PrAuO3 (R-3c)

PrAuO3 was modelled from LaCuO3 (R-3c) by replacing La by Pr, then replacing Cu by Au.

Structure relaxed by PBEsol in the program VASP. Also run on that structure: r2SCAN+SOC (VASP).

Computing times, on virtual CPUs of a shared Intel Xeon server
Method | k-points | One run
PBEsol (VASP) | 7×7×7 | 8.9 min on 8 CPUs
r2SCAN+SOC (VASP) | 7×7×7 | 19 min on 16 CPUs
r2SCAN (VASP) | 7×7×7 | 30 min on 16 CPUs
HSE06 (VASP) | 4×4×4 | 49 min on 16 CPUs
One run is the wall time to compute the 10-atom cell from scratch, at fixed geometry with those k-points, plus any analysis of its bands, orbitals and charges, which differs between methods.

A machine-learned potential finds that this structure, once disturbed, distorts and gains at least 247 meV per atom. PBEsol: Without U the 4f levels lie too near the Fermi level. r2SCAN+SOC: Without U the 4f levels lie too near the Fermi level; the spins' axis needn't be the easy one; such a functional's orbital moments tend to be too small, by 30 to 50% in metallic Fe and Co and several times over in CoO; the orbital moments and any gap depend on which of an open shell's states the run finds, which needn't be the lowest. The density of states is a broadened average over interpolated bands, and can be 20% or more from the value at the Fermi level itself. The spins were started parallel, and another order may lie lower.

The crystal is trigonal (R-3c). Its primitive cell in JSON:
{"lattice_angstrom": [[2.9718, 4.353, 1.7158], [0.0, 4.353, -3.4316], [-2.9718, 4.353, 1.7158]], "species": ["O", "O", "O", "O", "O", "O", "Au", "Au", "Pr", "Pr"], "fractional": [[0.6253, 0.8747, 0.25], [0.3747, 0.1253, 0.75], [0.25, 0.6253, 0.8747], [0.75, 0.3747, 0.1253], [0.8747, 0.25, 0.6253], [0.1253, 0.75, 0.3747], [0.0, 0.0, 0.0], [0.5, 0.5, 0.5], [0.25, 0.25, 0.25], [0.75, 0.75, 0.75]]}

Property | PBEsol | r2SCAN+SOC
Formation energy (eV/atom) | −1.638 | n/a
Spin moment per atom (μB) | 0.36 | 0.38
Volume per atom (Å³) | 13.32 | n/a
Density of states at E_F (states/eV per atom) | 1.48 | 0.65

It has no band gap in PBEsol, and the states at the Fermi level are mainly Pr f.

At 0 K, the machine-learned potential SevenNet-0 finds it unstable, with imaginary vibration at the zone centre (down to 145i cm⁻¹).